Crystal record: Li2TaVS6 (R3)

Li2TaVS6 was modelled from Li2TaNbO6 (R3; itself made from LiNbO3 by substitution) by replacing Nb by V, then replacing O by S.

The geometry is from PBEsol (VASP, 520 eV cutoff) under symmetry constraints. Single-point runs followed with r2SCAN (VASP). Values from the machine-learned potential PET-OMAD-S follow a separate relaxation.

Computing times, on virtual CPUs of a shared server
Method | k-points | One run
PBEsol (VASP) | 5×5×5 | 2.5 min on 1 CPU
r2SCAN (VASP) | 5×5×5 | 3.1 min on 2 CPUs
PET-OMAD-S | n/a | under 1 s on 1 CPU
One run is the wall time to compute the 10-atom cell from scratch, at fixed geometry with those k-points, plus any analysis of its bands, orbitals and charges, which differs between methods.

The formation energy's elemental references include the S8 molecule. In PBEsol, the conduction edge lies off the points of symmetry and was only roughly located, which at times puts the electron mass 10% or more off.

The crystal is trigonal (R3). Its primitive cell in JSON:
{"lattice_angstrom": [[3.0771, 1.7766, 5.3682], [-3.0771, 1.7766, 5.3682], [0.0, -3.5532, 5.3682]], "species": ["Li", "Li", "S", "S", "S", "S", "S", "S", "V", "Ta"], "fractional": [[0.7086, 0.7086, 0.7086], [0.2056, 0.2056, 0.2056], [0.2619, 0.6444, 0.9091], [0.6444, 0.9091, 0.2619], [0.9091, 0.2619, 0.6444], [0.4071, 0.1254, 0.7793], [0.7793, 0.4071, 0.1254], [0.1254, 0.7793, 0.4071], [0.0063, 0.0063, 0.0063], [0.5087, 0.5087, 0.5087]]}

Property | Method and value
Band gap (eV) | PBEsol gives 0.36, r2SCAN gives 0.50
Formation energy (eV/atom) | PBEsol gives −0.895
Volume per atom (Å³) | PBEsol gives 17.61, PET-OMAD-S gives 17.62
Harmonic-mean electron mass (m_e) | PBEsol gives 0.491

In PBEsol the gap is indirect; the valence edge is mainly S p.

At 0 K, PET-OMAD-S finds it unstable, with imaginary vibration at the zone centre (down to 52i cm⁻¹).